Crystal record: WHfVO6 (P2)

WHfVO6 was derived from WTi2O6 (C2; itself made from TiO2 by substitution) by replacing 50% of the Ti by Hf in an ordered pattern, then replacing Ti by V.

How was it computed?
We optimised the atoms and lattice with plane-wave PBEsol in our DFT code, keeping the symmetry. For comparison we relaxed it with the machine-learned potential MACE-MPA-0 and the hybrid HSE06 (our DFT code).

Computing times, on virtual CPUs of a shared AMD EPYC server
Method | k-points | One run
PBEsol (our DFT code) | 7×7×5 | 2.5 min on 1 CPU
HSE06 (our DFT code) | 7×7×5 | 2.3 min on 16 CPUs
MACE-MPA-0 | n/a | under 1 s on 1 CPU
PBEsol+DMFT (w2dynamics) | 8×6×6 | not given
One run is the wall time to compute the 9-atom cell from scratch, at fixed geometry with those k-points, plus any analysis of its bands, orbitals and charges, which differs between methods. DMFT's k-points and times are for primitive cells, which can have fewer atoms, and one run covers its bands and all the iterations of its loop.

PBEsol often misses the gap of magnetic compounds like this one. Bulk WHfVO6 was computed with parallel spins. At its relaxed geometry under PBEsol, the lower of two antiparallel starts ends within 15 meV per magnetic atom, so the true order is left open.

Where are the atoms?
The crystal is monoclinic (P2). Its primitive cell in POSCAR format:
WHfVO6
1.0
5.0188 -2.6072 0.0045
5.2307 2.9668 -0.0028
-0.0014 0.0089 6.7908
O Hf V W
6 1 1 1
Direct
0.7509 0.4943 0.1736
0.1806 0.2129 0.4954
0.446 0.7627 0.8292
0.554 0.2373 0.8292
0.8194 0.7871 0.4954
0.2491 0.5057 0.1736
0.5 0 0.6629
0 0.5 0.3393
0.5 0.5 0.0013

What does the calculation predict?
Property | Method and value
Formation energy (eV/atom) | PBEsol gives −2.261, HSE06 gives −2.476
Spin moment per atom (μB) | PBEsol gives 0.10, HSE06 gives 0.11
Volume per atom (Å³) | PBEsol gives 21.52, MACE-MPA-0 gives 22.96, HSE06 gives 22.30
Bulk modulus (GPa) | MACE-MPA-0 gives 16

It has no band gap in PBEsol, and the states at the Fermi level are mainly V d and W d. r2SCAN in our DFT code has no result, as its relaxation didn't settle in 14 steps. r2SCAN in the program VASP has no result, as its relaxation didn't settle in 14 steps. Dynamical mean-field theory (PBEsol+DMFT in w2dynamics; U = 5.8 eV and J = 0.64 eV on V d; a static U of 8 eV on O p) describes the paramagnet at 600 K. Such results depend on U and J, and some true Mott insulators stay metals. The paramagnet is a metal whose carriers scatter off the localised d electrons of V, so no mass enhancement is given. It has unscreened d moments of up to 1.6 μB.

What is known of its stability?
At 0 K, PBEsol finds no imaginary vibration at the zone centre.